Relaxed structures: TaRuPtNi

In TaRuPtNi, every Pt atom was replaced by Zn, Rh or Ag. Each began in the structure of TaRuPtNi, and the atoms and the lattice relaxed within its symmetry.

TaRuPtNi (Pmmm), relaxed in LDA (VASP):
{"group": "Pmmm", "cell": {"a": 3.7, "b": 3.74, "c": 3.944}, "sites": [["Ni", "1g", 0, 0.5, 0.5], ["Pt", "1d", 0.5, 0, 0.5], ["Ru", "1f", 0.5, 0.5, 0], ["Ta", "1a", 0, 0, 0]]}

TaRuZnNi (Pmmm), relaxed in PBEsol (our DFT code):
{"group": "Pmmm", "cell": {"a": 3.411, "b": 3.939, "c": 4.031}, "sites": [["Ni", "1d", 0.5, 0, 0.5], ["Ru", "1f", 0.5, 0.5, 0], ["Ta", "1a", 0, 0, 0], ["Zn", "1g", 0, 0.5, 0.5]]}

TaRuZnNi (Pmmm), relaxed in LDA (VASP):
{"group": "Pmmm", "cell": {"a": 3.405, "b": 3.9, "c": 3.994}, "sites": [["Ni", "1d", 0.5, 0, 0.5], ["Ru", "1f", 0.5, 0.5, 0], ["Ta", "1a", 0, 0, 0], ["Zn", "1g", 0, 0.5, 0.5]]}

TaRuZnNi (Pmmm), relaxed in BEEF-vdW (VASP):
{"group": "Pmmm", "cell": {"a": 3.421, "b": 4.026, "c": 4.134}, "sites": [["Ni", "1d", 0.5, 0, 0.5], ["Ru", "1f", 0.5, 0.5, 0], ["Ta", "1a", 0, 0, 0], ["Zn", "1g", 0, 0.5, 0.5]]}

TaRuRhNi (Pmmm), relaxed in LDA (VASP):
{"group": "Pmmm", "cell": {"a": 3.659, "b": 3.773, "c": 3.846}, "sites": [["Ni", "1g", 0, 0.5, 0.5], ["Rh", "1d", 0.5, 0, 0.5], ["Ru", "1f", 0.5, 0.5, 0], ["Ta", "1a", 0, 0, 0]]}

TaRuRhNi (Pmmm), relaxed in BEEF-vdW (VASP):
{"group": "Pmmm", "cell": {"a": 3.72, "b": 3.863, "c": 3.94}, "sites": [["Ni", "1g", 0, 0.5, 0.5], ["Rh", "1d", 0.5, 0, 0.5], ["Ru", "1f", 0.5, 0.5, 0], ["Ta", "1a", 0, 0, 0]]}

TaRuAgNi (Pmmm), relaxed in PBEsol (our DFT code):
{"group": "Pmmm", "cell": {"a": 3.548, "b": 3.84, "c": 4.163}, "sites": [["Ag", "1g", 0, 0.5, 0.5], ["Ni", "1d", 0.5, 0, 0.5], ["Ru", "1f", 0.5, 0.5, 0], ["Ta", "1a", 0, 0, 0]]}

TaRuAgNi (Pmmm), relaxed in LDA (VASP):
{"group": "Pmmm", "cell": {"a": 3.528, "b": 3.808, "c": 4.131}, "sites": [["Ag", "1g", 0, 0.5, 0.5], ["Ni", "1d", 0.5, 0, 0.5], ["Ru", "1f", 0.5, 0.5, 0], ["Ta", "1a", 0, 0, 0]]}

TaRuAgNi (Pmmm), relaxed in BEEF-vdW (VASP):
{"group": "Pmmm", "cell": {"a": 3.572, "b": 3.921, "c": 4.268}, "sites": [["Ag", "1g", 0, 0.5, 0.5], ["Ni", "1d", 0.5, 0, 0.5], ["Ru", "1f", 0.5, 0.5, 0], ["Ta", "1a", 0, 0, 0]]}
